Relaxed structures: SiGe

One point defect at a time was put into SiGe: Ge interstitial; H interstitial. The perfect cell has 54 atoms. Its lattice was held, and the atoms relaxed.

A neutral Ge interstitial in SiGe (F-43m), 54-atom cell, spin-polarized, relaxed in PBE (GPAW):
{"group": "R3m", "cell": {"a": 11.905, "c": 29.161}, "sites": [["Ge", "3a", 0, 0, 0.0044], ["Ge", "3a", 0, 0, 0.0898], ["Ge", "3a", 0, 0, 0.4181], ["Ge", "3a", 0, 0, 0.7512], ["Ge", "9b", 0.101, 0.5505, 0.6415], ["Ge", "9b", 0.1109, 0.2218, 0.3069], ["Ge", "9b", 0.111, 0.222, 0.6403], ["Ge", "9b", 0.2187, 0.4374, 0.5272], ["Ge", "9b", 0.2194, 0.1097, 0.1959], ["Ge", "9b", 0.222, 0.444, 0.1958], ["Ge", "18c", 0.0006, 0.3333, 0.0848], ["Si", "3a", 0, 0, 0.3347], ["Si", "3a", 0, 0, 0.668], ["Si", "3a", 0, 0, 0.9183], ["Si", "9b", 0.1095, 0.2191, 0.5571], ["Si", "9b", 0.1103, 0.5552, 0.5567], ["Si", "9b", 0.1104, 0.5552, 0.8906], ["Si", "9b", 0.221, 0.4421, 0.7796], ["Si", "9b", 0.2219, 0.4437, 0.4446], ["Si", "9b", 0.2221, 0.111, 0.4459], ["Si", "18c", 0.003, 0.3343, 0.3352]]}

A neutral H interstitial in SiGe (F-43m), 54-atom cell, spin-polarized, relaxed in PBE (GPAW):
{"group": "R3m", "cell": {"a": 11.905, "c": 29.161}, "sites": [["Ge", "3a", 0, 0, 0.0825], ["Ge", "3a", 0, 0, 0.4158], ["Ge", "3a", 0, 0, 0.7658], ["Ge", "9b", 0.1056, 0.5528, 0.3032], ["Ge", "9b", 0.111, 0.2219, 0.3046], ["Ge", "9b", 0.1111, 0.5555, 0.6382], ["Ge", "9b", 0.2218, 0.4436, 0.5279], ["Ge", "9b", 0.2222, 0.4443, 0.1935], ["Ge", "9b", 0.2222, 0.4444, 0.8604], ["Ge", "18c", 0.0009, 0.3342, 0.7491], ["H", "3a", 0, 0, 0.7065], ["Si", "3a", 0, 0, 0.3325], ["Si", "3a", 0, 0, 0.6521], ["Si", "3a", 0, 0, 0.9992], ["Si", "9b", 0.1109, 0.2219, 0.5542], ["Si", "9b", 0.111, 0.5555, 0.5548], ["Si", "9b", 0.111, 0.5555, 0.8879], ["Si", "9b", 0.219, 0.438, 0.4454], ["Si", "9b", 0.2218, 0.1109, 0.1105], ["Si", "9b", 0.2222, 0.1111, 0.4435], ["Si", "18c", 0.0001, 0.3327, 0.3325]]}
